Relaxed structures: InHS

In InHS, a fraction x of the In atoms was replaced by Tl. Every composition used one cell of 12 atoms with 4 of these sites, and the atoms and the lattice relaxed.

InHS (P-1), relaxed in HSE06+D3(BJ) (our DFT code):
{"group": "P-1", "cell": {"a": 3.841, "b": 3.842, "c": 10.04, "alpha": 90.85, "beta": 90.04, "gamma": 119.97}, "sites": [["H", "2i", 0.0529, 0.1113, 0.0051], ["In", "2i", 0.0035, 0.0067, 0.638], ["S", "2i", 0.3264, 0.6535, 0.2459]]}

InHS (P-1), relaxed in LDA (CP2K):
{"group": "P-1", "cell": {"a": 3.827, "b": 3.828, "c": 9.514, "alpha": 89.08, "beta": 89.95, "gamma": 60.04}, "sites": [["H", "2i", 0.0586, 0.8879, 0.0091], ["In", "2i", 0.0028, 0.9935, 0.6445], ["S", "2i", 0.3275, 0.3465, 0.2321]]}

TlIn3H4S4 (P1), relaxed in r2SCAN+D3(BJ) (our DFT code):
12
Lattice="1.9477 3.3747 -0.0167 -5.8477 3.373 0.0236 -3.6806 0.0967 10.3297" pbc="T T T"
H -2.314 3.232 0.022
H 1.686 3.134 0.08
S -3.813 2.299 2.586
S 0.104 2.288 2.559
In -1.836 3.412 3.644
Tl -5.767 3.431 3.941
In -1.816 3.418 6.446
In -5.735 3.432 6.737
S -3.725 4.526 7.747
S -7.713 4.576 7.73
H -5.322 3.637 10.27
H -9.232 3.682 10.258

TlIn3H4S4 (P1), relaxed in HSE06+D3(BJ) (our DFT code):
12
Lattice="1.9321 3.3455 -0.0156 -5.8002 3.3436 0.0282 -3.6564 0.1007 10.0089" pbc="T T T"
H -2.29 3.195 0.029
H 1.646 3.12 0.053
S -3.788 2.284 2.445
S 0.099 2.272 2.416
In -1.827 3.387 3.51
Tl -5.722 3.403 3.777
In -1.805 3.391 6.29
In -5.69 3.403 6.548
S -7.649 4.535 7.563
S -3.701 4.489 7.572
H -9.144 3.643 9.967
H -5.277 3.616 9.959

TlInH2S2 (P-1), relaxed in r2SCAN+D3(BJ) (our DFT code):
{"group": "P-1", "cell": {"a": 3.924, "b": 6.825, "c": 11.02, "alpha": 72.46, "beta": 80.77, "gamma": 89.99}, "sites": [["H", "2i", 0.0691, 0.0345, 0.0034], ["H", "2i", 0.4344, 0.4895, 0.9815], ["In", "2i", 0.1726, 0.1713, 0.6705], ["S", "2i", 0.1383, 0.4729, 0.7475], ["S", "2i", 0.3635, 0.0522, 0.2491], ["Tl", "2i", 0.2976, 0.3102, 0.3957]]}

TlInH2S2 (P-1), relaxed in HSE06+D3(BJ) (our DFT code):
{"group": "P-1", "cell": {"a": 3.889, "b": 6.753, "c": 10.691, "alpha": 72.08, "beta": 80.6, "gamma": 89.97}, "sites": [["H", "2i", 0.0686, 0.0355, 0.0038], ["H", "2i", 0.4333, 0.4894, 0.9811], ["In", "2i", 0.1737, 0.1714, 0.6691], ["S", "2i", 0.1354, 0.4688, 0.7546], ["S", "2i", 0.3658, 0.054, 0.2426], ["Tl", "2i", 0.3007, 0.312, 0.3889]]}

TlInH2S2 (P-1), relaxed in LDA (CP2K):
{"group": "P-1", "cell": {"a": 3.884, "b": 6.747, "c": 10.224, "alpha": 71.2, "beta": 79.97, "gamma": 89.97}, "sites": [["H", "2i", 0.0692, 0.0372, 0.0036], ["H", "2i", 0.4376, 0.4895, 0.978], ["In", "2i", 0.1709, 0.1696, 0.6717], ["S", "2i", 0.125, 0.4576, 0.7702], ["S", "2i", 0.3738, 0.0582, 0.2304], ["Tl", "2i", 0.3073, 0.3177, 0.3789]]}

Tl3InH4S4 (P1), relaxed in r2SCAN+D3(BJ) (our DFT code):
12
Lattice="1.9773 3.4242 -0.0119 -5.9452 3.4276 0.0305 -3.7431 0.1156 10.3114" pbc="T T T"
H -2.288 3.262 0.05
H 1.628 3.267 0.082
S -3.963 2.395 2.516
S 0.172 2.295 2.562
Tl -1.866 3.47 3.514
Tl -5.869 3.498 4.013
Tl -1.826 3.464 6.37
In -5.846 3.501 6.835
S -7.823 4.643 7.783
S -3.813 4.613 7.755
H -9.431 3.753 10.211
H -5.339 3.643 10.29

Tl3InH4S4 (P1), relaxed in HSE06+D3(BJ) (our DFT code):
12
Lattice="1.9569 3.3899 -0.0178 -5.8802 3.391 0.024 -3.7029 0.0954 9.9558" pbc="T T T"
H -2.265 3.2 0.038
H 1.658 3.172 0.062
S -3.902 2.346 2.365
S 0.157 2.266 2.397
Tl -1.849 3.425 3.397
Tl -5.801 3.448 3.8
Tl -1.812 3.424 6.207
In -5.778 3.453 6.589
S -3.774 4.561 7.547
S -7.735 4.586 7.575
H -5.29 3.603 9.921
H -9.368 3.774 9.874

TlHS (P-1), relaxed in rVV10 (our DFT code) (doubtful):
{"group": "P-1", "cell": {"a": 4.071, "b": 4.077, "c": 9.988, "alpha": 88.84, "beta": 89.83, "gamma": 60.09}, "sites": [["H", "2i", 0.0583, 0.8947, 0.0055], ["S", "2i", 0.3272, 0.3499, 0.2313], ["Tl", "2i", 0.003, 0.9919, 0.6457]]}

TlHS (P-1), relaxed in r2SCAN+D3(BJ) (our DFT code):
{"group": "P-1", "cell": {"a": 3.984, "b": 3.986, "c": 10.243, "alpha": 89.01, "beta": 89.82, "gamma": 60.06}, "sites": [["H", "2i", 0.0617, 0.8937, 0.0056], ["S", "2i", 0.3287, 0.3472, 0.2434], ["Tl", "2i", 0.0024, 0.993, 0.6384]]}

TlHS (P-1), relaxed in HSE06+D3(BJ) (our DFT code):
{"group": "P-1", "cell": {"a": 3.938, "b": 3.941, "c": 9.873, "alpha": 90.84, "beta": 90.08, "gamma": 119.96}, "sites": [["H", "2i", 0.049, 0.1085, 0.005], ["S", "2i", 0.3258, 0.6532, 0.2369], ["Tl", "2i", 0.0036, 0.0066, 0.6416]]}
